Relaxed structures: ZnCd3O4

Biaxial strain was applied to ZnCd3O4 in the (111) plane. Positive strain is tensile. Indices refer to the conventional cell of the ordered crystal (P-43m). The atoms and the rest of the lattice relaxed, so that the only stress is the imposed one.

ZnCd3O4 (P-43m), -1% biaxial strain in the (111) plane, relaxed in PBE (Quantum ESPRESSO):
{"group": "R3m", "cell": {"a": 7.014, "c": 8.77}, "sites": [["Cd", "9b", 0.1672, 0.3344, 0.3312], ["O", "3a", 0, 0, 0.7707], ["O", "9b", 0.0234, 0.5117, 0.7454], ["Zn", "3a", 0, 0, 0.9997]]}

ZnCd3O4 (P-43m), -0.5% biaxial strain in the (111) plane, relaxed in PBE (Quantum ESPRESSO):
{"group": "R3m", "cell": {"a": 7.049, "c": 8.718}, "sites": [["Cd", "9b", 0.1669, 0.3338, 0.8323], ["O", "3a", 0, 0, 0.2692], ["O", "9b", 0.0237, 0.5119, 0.2447], ["Zn", "3a", 0, 0, 0.4999]]}

ZnCd3O4 (P-43m), +0.5% biaxial strain in the (111) plane, relaxed in PBE (Quantum ESPRESSO):
{"group": "R3m", "cell": {"a": 7.12, "c": 8.634}, "sites": [["Cd", "9b", 0.1669, 0.3338, 0.8323], ["O", "3a", 0, 0, 0.7333], ["O", "9b", 0.1788, 0.3575, 0.09], ["Zn", "3a", 0, 0, 0.4998]]}

ZnCd3O4 (P-43m), +1% biaxial strain in the (111) plane, relaxed in PBE (Quantum ESPRESSO):
{"group": "R3m", "cell": {"a": 7.155, "c": 8.591}, "sites": [["Cd", "9b", 0.1671, 0.3342, 0.8313], ["O", "3a", 0, 0, 0.7345], ["O", "9b", 0.1789, 0.3577, 0.0906], ["Zn", "3a", 0, 0, 0.4997]]}

ZnCd3O4 (P-43m), +1% biaxial strain in the (111) plane, other dimensions held, relaxed in PBE (Quantum ESPRESSO):
{"group": "R3m", "cell": {"a": 7.155, "c": 8.677}, "sites": [["Cd", "9b", 0.1669, 0.3337, 0.8323], ["O", "3a", 0, 0, 0.7333], ["O", "9b", 0.1787, 0.3574, 0.0899], ["Zn", "3a", 0, 0, 0.4999]]}
